Crystal record: RbCd2BO3Cl2 (R32)

RbCd2BO3Cl2 was built from RbZn2BO3Br2 (R32) by replacing Zn by Cd, then replacing Br by Cl.

r2SCAN: meta-GGA DFT (our DFT code), gave the structure
HSE06: hybrid DFT (VASP), relaxed for itself
PBEsol: plane-wave DFT (our DFT code), relaxed for itself

Computing times, on virtual CPUs of a shared AMD EPYC server
Method | k-points | One run
r2SCAN (our DFT code) | 6×6×6 | 68 s on 1 CPU
PBEsol (our DFT code) | 6×6×6 | 49 s on 1 CPU
r2SCAN+D3(BJ) (our DFT code) | 6×6×6 | 44 s on 1 CPU
HISS (our DFT code) | 3×3×3 | 83 s on 1 CPU
HSE06 (VASP) | 3×3×3 | not given
One run is the wall time to compute the 9-atom cell from scratch, at fixed geometry with those k-points, plus any analysis of its bands, orbitals and charges, which differs between methods. Semilocal runs correct the energies, forces and stresses of HISS (our DFT code) and HSE06 (VASP) for a coarse k-mesh, and a single run's time leaves them out.

The HSE06 k-mesh is coarse, which can put its gap about 0.05 eV off.

Band gap (eV): r2SCAN gives 3.03, HSE06 gives 4.11, PBEsol gives 2.60
Formation energy (eV/atom): r2SCAN gives −1.871, HSE06 gives −1.786, PBEsol gives −1.695
Volume per atom (Å³): r2SCAN gives 25.50, HSE06 gives 25.98, PBEsol gives 24.99
Mean static permittivity: r2SCAN gives 5.7, PBEsol gives 6.1
Bulk modulus (GPa): PBEsol gives 23
Harmonic-mean electron mass (m_e): r2SCAN gives 0.531, HSE06 gives 0.522, PBEsol gives 0.511

In r2SCAN the gap is indirect; the valence edge is mainly O p; the conduction edge is mainly Cd s and Rb s.

At 0 K, r2SCAN finds no imaginary vibration at the zone centre, though r2SCAN+D3(BJ) in our DFT code finds a vibration that is very soft or unstable.

The crystal is trigonal (R32). Its primitive cell in POSCAR format:
RbCd2BO3Cl2
1.0
5.2465 0 0
-2.6233 -4.5436 0
0 3.0291 -9.6263
B O Cd Cl Rb
1 3 2 2 1
Direct
0.5 0 0.5
0.762 0 0.5
0.238 0.738 0.5
0.5 0.262 0.5
0.8013 0.6026 0.4039
0.1987 0.3974 0.5961
0.7163 0.4325 0.1488
0.2837 0.5675 0.8512
0 0 0

Rb has 6 Cl at 3.35 Å; Cd has 1 Cl at 2.46 and 3 O at 2.17 Å; B has 3 O at 1.37 Å.